Relaxed structures: Ti3CN2

Films of Ti3CN2 were cut with (001), (010) or (110) faces. Each has the bulk's composition, and bare surfaces. Indices refer to the conventional cell of the ordered crystal (Cmcm). On the cubic axes of the simpler crystal in which C and N aren't told apart, (001) is of the type {100}, (010) is of the type {100} and (110) is of the type {310}. The in-plane lattice was held at the bulk's, and all atoms relaxed.

Ti3CN2 (Cmcm), relaxed in PBEsol:
{"group": "Cmcm", "cell": {"a": 4.224, "b": 12.724, "c": 4.232}, "sites": [["C", "4c", 0, 0.416, 0.75], ["N", "4c", 0, 0.0836, 0.75], ["N", "4c", 0, 0.2493, 0.25], ["Ti", "4c", 0, 0.0832, 0.25], ["Ti", "4c", 0, 0.2514, 0.75], ["Ti", "4c", 0, 0.4172, 0.25]]}

Ti3CN2 (Cmcm), relaxed in r2SCAN+rVV10:
{"group": "Cmcm", "cell": {"a": 4.246, "b": 12.797, "c": 4.254}, "sites": [["C", "4c", 0, 0.4159, 0.75], ["N", "4c", 0, 0.0837, 0.75], ["N", "4c", 0, 0.2492, 0.25], ["Ti", "4c", 0, 0.0832, 0.25], ["Ti", "4c", 0, 0.2522, 0.75], ["Ti", "4c", 0, 0.4177, 0.25]]}

The (001) surface of Ti3CN2 (Cmcm), 8.5 Å film, relaxed in r2SCAN:
24
Lattice="6.7539 0.0019 0 -1.3398 4.0357 0 0 0 19.3482" pbc="T T F"
C 0.358 2.359 6.406
N 3.042 1.01 6.508
N 4.393 3.699 6.476
Ti 1.01 0.335 6.597
Ti 5.073 1.684 6.581
Ti 2.362 3.024 6.615
N 1.029 0.342 8.572
C 5.063 1.681 8.581
Ti 0.322 2.347 8.643
N 2.367 3.026 8.575
Ti 3.063 1.017 8.656
Ti 4.419 3.707 8.654
Ti 0.995 0.33 10.694
Ti 5.092 1.69 10.705
Ti 2.351 3.021 10.692
N 3.047 1.012 10.773
C 0.351 2.357 10.767
N 4.385 3.696 10.777
Ti 3.052 1.013 12.733
Ti 0.341 2.353 12.768
N 2.372 3.028 12.841
Ti 4.404 3.702 12.751
N 1.021 0.339 12.872
C 5.056 1.679 12.942

The (001) surface of Ti3CN2 (Cmcm), 8.5 Å film, relaxed in PBEsol:
24
Lattice="6.7033 0.0001 0 -1.3309 4.0088 0 0 0 19.3482" pbc="T T F"
C 0.352 2.342 6.434
N 3.018 1.002 6.519
N 4.361 3.673 6.49
Ti 1.002 0.333 6.619
Ti 5.028 1.669 6.598
Ti 2.352 3.006 6.635
N 1.018 0.338 8.583
C 5.025 1.668 8.591
Ti 0.325 2.333 8.646
N 2.349 3.005 8.585
Ti 3.03 1.006 8.664
Ti 4.383 3.68 8.663
Ti 0.989 0.328 10.685
Ti 5.047 1.676 10.702
Ti 2.342 3.003 10.684
N 3.023 1.004 10.763
C 0.348 2.341 10.757
N 4.355 3.671 10.765
Ti 3.02 1.003 12.714
Ti 0.345 2.34 12.75
Ti 4.371 3.676 12.729
N 2.355 3.007 12.83
N 1.011 0.336 12.859
C 5.02 1.667 12.915

The (001) surface of Ti3CN2 (Cmcm), 8.5 Å film, relaxed in r2SCAN+rVV10:
24
Lattice="6.7411 0.0012 0 -1.3377 4.0294 0 0 0 19.3482" pbc="T T F"
C 0.356 2.355 6.408
N 3.036 1.008 6.509
N 4.384 3.692 6.479
Ti 1.009 0.335 6.599
Ti 5.062 1.681 6.583
Ti 2.359 3.02 6.617
N 1.027 0.341 8.573
C 5.053 1.678 8.583
Ti 0.322 2.344 8.644
N 2.362 3.021 8.576
Ti 3.055 1.014 8.658
Ti 4.409 3.701 8.657
Ti 0.994 0.33 10.692
Ti 5.081 1.687 10.704
Ti 2.348 3.016 10.69
N 3.041 1.01 10.772
C 0.35 2.353 10.766
N 4.377 3.69 10.775
Ti 3.045 1.011 12.731
Ti 4.395 3.696 12.749
Ti 0.341 2.35 12.766
N 2.368 3.023 12.839
N 1.019 0.338 12.87
C 5.047 1.676 12.941

The (010) surface of Ti3CN2 (Cmcm), 12.7 Å film, relaxed in r2SCAN:
24
Lattice="4.2615 0 0 0 4.2523 0 0 0 23.6161" pbc="T T F"
C 1.065 2.126 6.413
N 3.196 0 6.497
Ti 1.065 0 6.578
Ti 3.196 2.126 6.595
N 1.065 0 8.579
Ti 3.196 0 8.648
Ti 1.065 2.126 8.612
N 3.196 2.126 8.597
C 3.196 0 10.747
N 1.065 2.126 10.748
Ti 3.196 2.126 10.714
Ti 1.065 0 10.757
C 1.065 0 12.869
Ti 3.196 0 12.859
Ti 1.065 2.126 12.902
N 3.196 2.126 12.868
Ti 1.065 0 14.968
N 3.196 0 15.037
N 1.065 2.126 15.019
Ti 3.196 2.126 15.004
Ti 3.196 0 17.038
Ti 1.065 2.126 17.021
N 1.065 0 17.119
C 3.196 2.126 17.203

The (010) surface of Ti3CN2 (Cmcm), 12.7 Å film, relaxed in PBEsol:
24
Lattice="4.232 0 0 0 4.224 0 0 0 23.6161" pbc="T T F"
N 3.174 0 6.52
C 1.058 2.112 6.455
Ti 1.058 0 6.617
Ti 3.174 2.112 6.631
N 1.058 0 8.607
Ti 1.058 2.112 8.643
N 3.174 2.112 8.621
Ti 3.174 0 8.66
Ti 3.174 2.112 10.723
Ti 1.058 0 10.753
C 3.174 0 10.756
N 1.058 2.112 10.758
C 1.058 0 12.86
Ti 3.174 0 12.863
Ti 1.058 2.112 12.893
N 3.174 2.112 12.858
Ti 1.058 0 14.956
N 3.174 0 15.009
N 1.058 2.112 14.995
Ti 3.174 2.112 14.973
Ti 3.174 0 16.999
Ti 1.058 2.112 16.985
N 1.058 0 17.096
C 3.174 2.112 17.161

The (010) surface of Ti3CN2 (Cmcm), 12.7 Å film, relaxed in r2SCAN+rVV10:
24
Lattice="4.2542 0 0 0 4.2457 0 0 0 23.6161" pbc="T T F"
C 1.064 2.123 6.418
N 3.191 0 6.505
Ti 1.064 0 6.584
Ti 3.191 2.123 6.601
N 1.064 0 8.585
Ti 1.064 2.123 8.618
N 3.191 2.123 8.602
Ti 3.191 0 8.652
C 3.191 0 10.749
Ti 3.191 2.123 10.716
Ti 1.064 0 10.757
N 1.064 2.123 10.75
C 1.064 0 12.867
Ti 3.191 0 12.859
Ti 1.064 2.123 12.9
N 3.191 2.123 12.866
Ti 1.064 0 14.964
N 3.191 0 15.031
N 1.064 2.123 15.014
Ti 3.191 2.123 14.998
Ti 3.191 0 17.032
Ti 1.064 2.123 17.015
N 1.064 0 17.111
C 3.191 2.123 17.198

The (110) surface of Ti3CN2 (Cmcm), 8.0 Å film, relaxed in r2SCAN:
24
Lattice="4.2615 0 0 0 6.7539 0 0 0 20.3537" pbc="T T F"
C 1.065 6.248 6.425
Ti 3.196 6.172 6.61
N 3.196 4.347 7.202
Ti 1.065 4.385 7.339
N 1.065 2.403 7.816
Ti 3.196 2.449 7.933
Ti 1.065 0.461 8.325
N 3.196 0.324 8.38
N 1.065 5.06 9.159
Ti 3.196 5.045 9.274
Ti 1.065 3.027 9.94
C 3.196 3.045 9.866
Ti 3.196 0.996 10.414
C 1.065 0.978 10.488
Ti 1.065 5.731 11.08
N 3.196 5.717 11.195
Ti 3.196 3.561 12.028
N 1.065 3.699 11.974
Ti 1.065 1.574 12.42
N 3.196 1.62 12.538
Ti 3.196 6.391 13.015
N 1.065 6.43 13.152
Ti 1.065 4.605 13.744
C 3.196 4.529 13.929

The (110) surface of Ti3CN2 (Cmcm), 8.0 Å film, relaxed in PBEsol:
24
Lattice="4.232 0 0 0 6.7033 0 0 0 20.3537" pbc="T T F"
C 1.058 6.206 6.447
Ti 3.174 6.134 6.631
N 3.174 4.31 7.209
Ti 1.058 4.348 7.353
N 1.058 2.38 7.831
Ti 3.174 2.421 7.946
N 3.174 0.32 8.4
Ti 1.058 0.44 8.36
N 1.058 5.026 9.164
Ti 3.174 5.016 9.27
Ti 1.058 3.012 9.935
C 3.174 3.02 9.867
Ti 3.174 0.981 10.419
C 1.058 0.972 10.487
Ti 1.058 5.68 11.083
N 3.174 5.67 11.19
Ti 3.174 3.552 11.994
N 1.058 3.673 11.954
Ti 1.058 1.571 12.408
N 3.174 1.613 12.523
Ti 3.174 6.348 13
N 1.058 6.386 13.144
Ti 1.058 4.562 13.723
C 3.174 4.49 13.906

The (110) surface of Ti3CN2 (Cmcm), 8.0 Å film, relaxed in r2SCAN+rVV10:
24
Lattice="4.2542 0 0 0 6.7411 0 0 0 20.3537" pbc="T T F"
C 1.064 6.239 6.427
Ti 3.191 6.164 6.611
N 3.191 4.338 7.203
Ti 1.064 4.376 7.339
N 1.064 2.397 7.819
Ti 3.191 2.441 7.934
Ti 1.064 0.457 8.334
N 3.191 0.323 8.385
N 1.064 5.052 9.158
Ti 3.191 5.038 9.273
Ti 1.064 3.023 9.938
C 3.191 3.039 9.865
Ti 3.191 0.992 10.416
C 1.064 0.976 10.489
Ti 1.064 5.718 11.081
N 3.191 5.705 11.196
Ti 3.191 3.559 12.02
N 1.064 3.692 11.969
Ti 1.064 1.574 12.419
N 3.191 1.618 12.534
Ti 3.191 6.38 13.015
N 1.064 6.418 13.15
Ti 1.064 4.592 13.743
C 3.191 4.517 13.927
